Magnetic moments of RbNiPO4 (Pna21)

The starting structure is that of RbCuPO4 (Pna21), with Cu replaced by Ni.

Method
VASP relaxed the atoms and the lattice in PBE+U, with PBE PAW potentials (O, P, Ni_pv, Rb_sv), a 520 eV cutoff, Gaussian smearing of 0.05 eV, U = 6.2 eV on Ni d and 3×3×4 k-points along the computed cell's own vectors. r2SCAN was run once at that geometry, with no U, from the same starting spins. The spins are collinear and spin–orbit coupling is left out, so no moment has an orbital part. An atom's moment is the part within a sphere round it, so the atoms' moments needn't add up to the cell's. In a test, such moments on V to Ni lay typically 0.2 to 0.4 μB from measured ordered moments. In a test, a search of spin orders like the one below ended with antiparallel spins for three in four known antiferromagnets, and with parallel ones for seven in eight ferromagnets.

Computing times, on virtual CPUs of a shared Intel Xeon server
Method | k-points | Work | Runs | Total CPU time
PBE+U (VASP) | 3×3×4 | 1 cell of 28 atoms, relaxed | 8 | 6.7 h
r2SCAN (VASP) | 3×3×4 | 1 cell of 28 atoms, fixed geometry | 1 | 76 min
A total includes any relaxation, mostly from another method's geometry, and further runs for band edges, spin states, other properties or references, whose cells and meshes can differ.

The PBE+U formation energy is against the pure elements, each relaxed by the same method but with no U on Ni. It includes the fitted corrections of Wang et al. (2021) that the Materials Project uses: −0.687 eV for each O and −2.541 eV for each Ni. In a test on known compounds, such values lay typically 0.05 eV per atom from measured enthalpies, and over 0.18 in one case of ten. It doesn't show whether the crystal is stable against other compounds.

Structure
The crystal is orthorhombic, Pna21 (No. 33), with a = 8.995 Å, b = 9.251 Å, c = 5.361 Å. These and the sites are of the conventional cell, and the computed one has 28 atoms.

Element | Site | Position | Spin moment in PBE+U (μB) | Spin moment in r2SCAN (μB)
O | 4a | 0.2472, 0.4629, 0.7083 | 0.03 | 0.06
O | 4a | 0.0432, 0.5938, 0.4578 | 0.02 | 0.04
O | 4a | 0.2327, 0.2299, 0.1316 | 0.03 | 0.06
O | 4a | 0.2072, 0.0476, 0.7692 | 0.02 | 0.04
P | 4a | 0.2882, 0.0853, 0.0191 | 0.01 | 0.01
Ni | 4a | 0.1684, 0.4253, 0.0419 | 1.81 | 1.71
Rb | 4a | 0.0119, 0.8004, 0.0042 | 0.00 | 0.00

Results
Property | Method and value
Net spin moment of the 28-atom cell | PBE+U gives 8.00 μB, r2SCAN gives 8.00 μB
Formation energy | PBE+U gives −2.304 eV/atom
Volume | PBE+U gives 15.93 Å³ per atom

In PBE+U the state given has parallel spins, and a gap at the computed k-points. Its spins started with sizes of 3 μB on Ni. The crystal was first relaxed from a start with parallel spins, and two other patterns of signs were then tried at that geometry. The first state is the one given. The nearest other had antiparallel spins that cancel, and lay within 1 meV per atom of Ni of it, above or below. So small a difference leaves the true order open. The relaxation kept the symmetry of the atoms and their starting spins. Any distortions of under 0.02 Å were then averaged out.